Crystal record: SrNbNiAs2 (I-4m2)

SrNbNiAs2 was modelled from SrTiNiAs2 (I-4m2) by replacing Ti by Nb.

Method
The geometry is from r2SCAN (our DFT code, 500 eV cutoff) under symmetry constraints. Values from the hybrid HSE06 (our DFT code), PBEsol (our DFT code) and the machine-learned potential PET-OMat-S follow a separate relaxation.

Computing times, on virtual CPUs of a shared AMD EPYC server
Method | k-points | One run
r2SCAN (our DFT code) | 10×10×10 | 78 s on 1 CPU
PBEsol (our DFT code) | 10×10×10 | 46 s on 1 CPU
SCAN+rVV10 (VASP) | 10×10×10 | not given
r2SCAN+rVV10 (our DFT code) | 10×10×10 | 2 min on 1 CPU
HSE06 (our DFT code) | 10×10×10 | 75 s on 12 CPUs
PET-OMat-S | n/a | under 1 s on 1 CPU
PBEsol+DMFT (w2dynamics) | 10×10×10 | not given
One run is the wall time to compute the 5-atom cell from scratch, at fixed geometry with those k-points, plus any analysis of its bands, orbitals and charges, which differs between methods. DMFT's k-points and times are for primitive cells, which can have fewer atoms, and one run covers its bands and all the iterations of its loop.

The properties listed below are for a state with no moment on Ni. HSE06 tends to make a metal's bands too wide and its moments too large, so a GGA is often nearer to measurement. The density of states is a broadened average over interpolated bands, and can be 20% or more from the value at the Fermi level itself.

Structure
The crystal is tetragonal (I-4m2). Its primitive cell in POSCAR format:
SrNbNiAs2
1.0
0 -3.9834 0
-3.9834 0 0
1.9917 -1.9917 -6.5667
Nb Ni As Sr
1 1 2 1
Direct
0.25 0.25 0.5
0.75 0.75 0.5
0.3656 0.6344 0.2689
0.6344 0.3656 0.7311
0 0 0

Stability
At 0 K, r2SCAN finds no imaginary vibration at the zone centre.

Properties
Formation energy (eV/atom): r2SCAN gives −0.791, HSE06 gives −0.780, PBEsol gives −0.693, PET-OMat-S gives −0.667
Volume per atom (Å³): r2SCAN gives 20.84, HSE06 gives 20.73, PBEsol gives 20.09, PET-OMat-S gives 21.05
Bulk modulus (GPa): PBEsol gives 77, PET-OMat-S gives 67
Density of states at E_F (states/eV per atom): r2SCAN gives 0.74, HSE06 gives 0.52, PBEsol gives 0.83
Shear modulus (GPa): PBEsol gives 27, PET-OMat-S gives 23
Debye temperature from elasticity (K): PBEsol gives 252, PET-OMat-S gives 236
Highest phonon at Γ (cm⁻¹): r2SCAN gives 280, HSE06 gives 283, PBEsol gives 286, PET-OMat-S gives 269

It has no band gap in r2SCAN, and the states at the Fermi level are mainly Nb d and Ni d. It has none in HSE06 either. Dynamical mean-field theory (PBEsol+DMFT in w2dynamics; U = 3 eV and J = 0.48 eV on Nb d; U = 8.5 eV and J = 0.93 eV on Ni d; a static U of 2 eV on As p) describes the paramagnet at 600 K. Such results depend on U and J, and some true Mott insulators stay metals. The paramagnet is a Fermi liquid. It has a mass enhancement of 1.2 and no large unscreened d moment.